Relaxed structures: BeO

Biaxial strain was applied to BeO in the (001) plane. Positive strain is tensile. The atoms and the rest of the lattice relaxed, so that the only stress is the imposed one.

BeO (P42/mnm), -1% biaxial strain in the (001) plane, relaxed in PBEsol (VASP):
{"group": "P4_2/mnm", "cell": {"a": 4.568, "c": 2.705}, "sites": [["Be", "4g", 0.1737, 0.1737, 0.5], ["O", "4f", 0.1899, 0.8101, 0.5]]}

BeO (P42/mnm), -0.5% biaxial strain in the (001) plane, relaxed in PBEsol (VASP):
{"group": "P4_2/mnm", "cell": {"a": 4.591, "c": 2.697}, "sites": [["Be", "4g", 0.1736, 0.1736, 0.5], ["O", "4f", 0.1893, 0.8107, 0.5]]}

BeO (P42/mnm), +0.5% biaxial strain in the (001) plane, relaxed in PBEsol (VASP):
{"group": "P4_2/mnm", "cell": {"a": 4.637, "c": 2.684}, "sites": [["Be", "4g", 0.1733, 0.1733, 0.5], ["O", "4f", 0.1882, 0.8118, 0.5]]}

BeO (P42/mnm), +1% biaxial strain in the (001) plane, relaxed in PBEsol (VASP):
{"group": "P4_2/mnm", "cell": {"a": 4.66, "c": 2.678}, "sites": [["Be", "4g", 0.1732, 0.1732, 0.5], ["O", "4f", 0.1877, 0.8123, 0.5]]}

BeO (P42/mnm), +1% biaxial strain in the (001) plane, relaxed in r2SCAN (VASP):
{"group": "P4_2/mnm", "cell": {"a": 4.657, "c": 2.673}, "sites": [["Be", "4g", 0.1736, 0.1736, 0.5], ["O", "4f", 0.188, 0.812, 0.5]]}

BeO (P42/mnm), +1% biaxial strain in the (001) plane, other dimensions held, relaxed in PBEsol (VASP):
{"group": "P4_2/mnm", "cell": {"a": 4.66, "c": 2.69}, "sites": [["Be", "4g", 0.1734, 0.1734, 0.5], ["O", "4f", 0.188, 0.812, 0.5]]}
